Relaxed structures: GeSb4S7

In GeSb4S7, one Ge atom in 4 was replaced by Al, Cu or Ag. All runs used one cell of 48 atoms, in which the atoms and the lattice relaxed.

Al substituting for Ge in GeSb4S7 (P-3m1), 1 in 4, relaxed in r2SCAN+rVV10 (VASP):
{"group": "P-3m1", "cell": {"a": 7.799, "c": 21.408}, "sites": [["Al", "1a", 0, 0, 0], ["Ge", "3e", 0, 0.5, 0], ["S", "1b", 0, 0, 0.5], ["S", "2c", 0, 0, 0.2175], ["S", "2d", "1/3", "2/3", 0.0681], ["S", "2d", "1/3", "2/3", 0.3495], ["S", "3f", 0, 0.5, 0.5], ["S", "6i", 0.0105, 0.5053, 0.7808], ["S", "6i", 0.1519, 0.3037, 0.9353], ["S", "6i", 0.1663, 0.3326, 0.65], ["Sb", "2d", "1/3", "2/3", 0.5835], ["Sb", "2d", "1/3", "2/3", 0.8402], ["Sb", "6i", 0.1643, 0.3286, 0.1514], ["Sb", "6i", 0.1666, 0.3332, 0.4163]]}

Al substituting for Ge in GeSb4S7 (P-3m1), 1 in 4, relaxed in rev-vdW-DF2 (VASP):
{"group": "P-3m1", "cell": {"a": 7.828, "c": 21.243}, "sites": [["Al", "1a", 0, 0, 0], ["Ge", "3e", 0, 0.5, 0], ["S", "1b", 0, 0, 0.5], ["S", "2c", 0, 0, 0.2221], ["S", "2d", "1/3", "2/3", 0.0701], ["S", "2d", "1/3", "2/3", 0.3467], ["S", "3f", 0, 0.5, 0.5], ["S", "6i", 0.0082, 0.5041, 0.7775], ["S", "6i", 0.1527, 0.3054, 0.9343], ["S", "6i", 0.1664, 0.3329, 0.6524], ["Sb", "2d", "1/3", "2/3", 0.5845], ["Sb", "2d", "1/3", "2/3", 0.8396], ["Sb", "6i", 0.1648, 0.3296, 0.1542], ["Sb", "6i", 0.1666, 0.3332, 0.4153]]}

Cu substituting for Ge in GeSb4S7 (P-3m1), 1 in 4, relaxed in r2SCAN+rVV10 (VASP):
{"group": "P-3m1", "cell": {"a": 7.731, "c": 21.504}, "sites": [["Cu", "1a", 0, 0, 0], ["Ge", "3e", 0, 0.5, 0], ["S", "1b", 0, 0, 0.5], ["S", "2c", 0, 0, 0.2183], ["S", "2d", "1/3", "2/3", 0.069], ["S", "2d", "1/3", "2/3", 0.3484], ["S", "3f", 0, 0.5, 0.5], ["S", "6i", 0.0058, 0.5029, 0.7833], ["S", "6i", 0.1609, 0.3217, 0.9337], ["S", "6i", 0.1667, 0.3335, 0.6513], ["Sb", "2d", "1/3", "2/3", 0.5841], ["Sb", "2d", "1/3", "2/3", 0.8503], ["Sb", "6i", 0.1653, 0.3307, 0.1511], ["Sb", "6i", 0.1667, 0.3334, 0.4156]]}

Cu substituting for Ge in GeSb4S7 (P-3m1), 1 in 4, relaxed in rev-vdW-DF2 (VASP):
{"group": "P-3m1", "cell": {"a": 7.767, "c": 21.263}, "sites": [["Cu", "1a", 0, 0, 0], ["Ge", "3e", 0, 0.5, 0], ["S", "1b", 0, 0, 0.5], ["S", "2c", 0, 0, 0.2233], ["S", "2d", "1/3", "2/3", 0.0707], ["S", "2d", "1/3", "2/3", 0.3453], ["S", "3f", 0, 0.5, 0.5], ["S", "6i", 0.0057, 0.5028, 0.7787], ["S", "6i", 0.1604, 0.3208, 0.9325], ["S", "6i", 0.1668, 0.3335, 0.6543], ["Sb", "2d", "1/3", "2/3", 0.5853], ["Sb", "2d", "1/3", "2/3", 0.8483], ["Sb", "6i", 0.1654, 0.3308, 0.1541], ["Sb", "6i", 0.1667, 0.3334, 0.4144]]}

Ag substituting for Ge in GeSb4S7 (P-3m1), 1 in 4, relaxed in r2SCAN+rVV10 (VASP):
{"group": "P-3m1", "cell": {"a": 7.76, "c": 21.456}, "sites": [["Ag", "1a", 0, 0, 0], ["Ge", "3e", 0, 0.5, 0], ["S", "1b", 0, 0, 0.5], ["S", "2c", 0, 0, 0.2203], ["S", "2d", "1/3", "2/3", 0.0696], ["S", "2d", "1/3", "2/3", 0.3496], ["S", "3f", 0, 0.5, 0.5], ["S", "6i", 0.0098, 0.5049, 0.2186], ["S", "6i", 0.1672, 0.3344, 0.6512], ["S", "6i", 0.1715, 0.3429, 0.9312], ["Sb", "2d", "1/3", "2/3", 0.5844], ["Sb", "2d", "1/3", "2/3", 0.851], ["Sb", "6i", 0.1667, 0.3334, 0.4159], ["Sb", "6i", 0.1676, 0.3352, 0.1538]]}

Ag substituting for Ge in GeSb4S7 (P-3m1), 1 in 4, relaxed in rev-vdW-DF2 (VASP):
{"group": "P-3m1", "cell": {"a": 7.789, "c": 21.27}, "sites": [["Ag", "1a", 0, 0, 0], ["Ge", "3e", 0, 0.5, 0], ["S", "1b", 0, 0, 0.5], ["S", "2c", 0, 0, 0.2247], ["S", "2d", "1/3", "2/3", 0.0715], ["S", "2d", "1/3", "2/3", 0.3463], ["S", "3f", 0, 0.5, 0.5], ["S", "6i", 0.0027, 0.5013, 0.2232], ["S", "6i", 0.167, 0.3341, 0.654], ["S", "6i", 0.169, 0.3379, 0.9292], ["Sb", "2d", "1/3", "2/3", 0.5852], ["Sb", "2d", "1/3", "2/3", 0.8474], ["Sb", "6i", 0.1667, 0.3334, 0.4147], ["Sb", "6i", 0.1668, 0.3336, 0.1563]]}
